Relaxed structures: Mn3RhN

In Mn3RhN, one Rh atom in 8 was replaced by Al, Co or Ni. All runs used one cell of 40 atoms, in which the atoms and the lattice relaxed.

Mn3RhN (P-4m2), spin-polarized, relaxed in r2SCAN:
{"group": "P-4m2", "cell": {"a": 3.947, "c": 3.882}, "sites": [["Mn", "1b", 0.5, 0.5, 0], ["Mn", "2g", 0, 0.5, 0.516], ["N", "1c", 0.5, 0.5, 0.5], ["Rh", "1a", 0, 0, 0]]}

Al substituting for Rh in Mn3RhN (P-4m2), 1 in 8, spin-polarized, relaxed in r2SCAN:
{"group": "I-4m2", "cell": {"a": 7.896, "c": 15.571}, "sites": [["Al", "2a", 0, 0, 0], ["Mn", "8g", 0.2476, 0.2476, 0.5], ["Mn", "8h", 0.2499, 0.2501, 0.25], ["Mn", "8i", 0, 0.248, 0.6292], ["Mn", "8i", 0, 0.2502, 0.379], ["Mn", "8i", 0, 0.2537, 0.1303], ["Mn", "8i", 0, 0.2552, 0.877], ["N", "16j", 0.2494, 0.2505, 0.125], ["Rh", "2b", 0, 0, 0.5], ["Rh", "2c", 0, 0.5, 0.25], ["Rh", "2d", 0, 0.5, 0.75], ["Rh", "4e", 0, 0, 0.2479], ["Rh", "4f", 0, 0.5, 0.0002]]}

Al substituting for Rh in Mn3RhN (P-4m2), 1 in 8, spin-polarized, relaxed in PBEsol:
{"group": "I-4m2", "cell": {"a": 7.575, "c": 15.139}, "sites": [["Al", "2a", 0, 0, 0], ["Mn", "8g", 0.248, 0.248, 0.5], ["Mn", "8h", 0.2497, 0.2503, 0.75], ["Mn", "8i", 0, 0.2502, 0.633], ["Mn", "8i", 0, 0.2515, 0.383], ["Mn", "8i", 0, 0.2519, 0.8815], ["Mn", "8i", 0, 0.2523, 0.1342], ["N", "16j", 0.2498, 0.2501, 0.1249], ["Rh", "2b", 0, 0, 0.5], ["Rh", "2c", 0, 0.5, 0.25], ["Rh", "2d", 0, 0.5, 0.75], ["Rh", "4e", 0, 0, 0.2488], ["Rh", "4f", 0, 0.5, 0.5008]]}

Co substituting for Rh in Mn3RhN (P-4m2), 1 in 8, spin-polarized, relaxed in r2SCAN:
{"group": "I-4m2", "cell": {"a": 7.883, "c": 15.538}, "sites": [["Co", "2a", 0, 0, 0], ["Mn", "8g", 0.2494, 0.2494, 0], ["Mn", "8h", 0.2499, 0.2501, 0.25], ["Mn", "8i", 0, 0.2479, 0.6289], ["Mn", "8i", 0, 0.2487, 0.1288], ["Mn", "8i", 0, 0.2514, 0.3791], ["Mn", "8i", 0, 0.2528, 0.8783], ["N", "16j", 0.2494, 0.2498, 0.125], ["Rh", "2b", 0, 0, 0.5], ["Rh", "2c", 0, 0.5, 0.25], ["Rh", "2d", 0, 0.5, 0.75], ["Rh", "4e", 0, 0, 0.2492], ["Rh", "4f", 0, 0.5, 0]]}

Co substituting for Rh in Mn3RhN (P-4m2), 1 in 8, spin-polarized, relaxed in PBEsol:
{"group": "I-4m2", "cell": {"a": 7.559, "c": 15.117}, "sites": [["Co", "2a", 0, 0, 0], ["Mn", "8g", 0.2455, 0.2455, 0], ["Mn", "8h", 0.2498, 0.2502, 0.75], ["Mn", "8i", 0, 0.2442, 0.8841], ["Mn", "8i", 0, 0.2471, 0.132], ["Mn", "8i", 0, 0.2507, 0.3835], ["Mn", "8i", 0, 0.251, 0.6321], ["N", "16j", 0.2496, 0.2497, 0.8751], ["Rh", "2b", 0, 0, 0.5], ["Rh", "2c", 0, 0.5, 0.25], ["Rh", "2d", 0, 0.5, 0.75], ["Rh", "4e", 0, 0, 0.2503], ["Rh", "4f", 0, 0.5, 0.5006]]}

Ni substituting for Rh in Mn3RhN (P-4m2), 1 in 8, spin-polarized, relaxed in r2SCAN:
{"group": "I-4m2", "cell": {"a": 7.881, "c": 15.512}, "sites": [["Mn", "8g", 0.2491, 0.2491, 0], ["Mn", "8h", 0.2496, 0.2504, 0.75], ["Mn", "8i", 0, 0.2483, 0.8795], ["Mn", "8i", 0, 0.2487, 0.1287], ["Mn", "8i", 0, 0.2503, 0.3792], ["Mn", "8i", 0, 0.2506, 0.6287], ["N", "16j", 0.2496, 0.2497, 0.1249], ["Ni", "2a", 0, 0, 0], ["Rh", "2b", 0, 0, 0.5], ["Rh", "2c", 0, 0.5, 0.25], ["Rh", "2d", 0, 0.5, 0.75], ["Rh", "4e", 0, 0, 0.2499], ["Rh", "4f", 0, 0.5, 0.5]]}

Ni substituting for Rh in Mn3RhN (P-4m2), 1 in 8, spin-polarized, relaxed in PBEsol:
{"group": "I-4m2", "cell": {"a": 7.574, "c": 15.128}, "sites": [["Mn", "8g", 0.2496, 0.2496, 0], ["Mn", "8h", 0.2498, 0.2502, 0.75], ["Mn", "8i", 0, 0.2457, 0.8841], ["Mn", "8i", 0, 0.2494, 0.1324], ["Mn", "8i", 0, 0.2501, 0.3831], ["Mn", "8i", 0, 0.251, 0.6328], ["N", "16j", 0.2496, 0.2497, 0.8751], ["Ni", "2a", 0, 0, 0], ["Rh", "2b", 0, 0, 0.5], ["Rh", "2c", 0, 0.5, 0.25], ["Rh", "2d", 0, 0.5, 0.75], ["Rh", "4e", 0, 0, 0.2497], ["Rh", "4f", 0, 0.5, 0.5001]]}
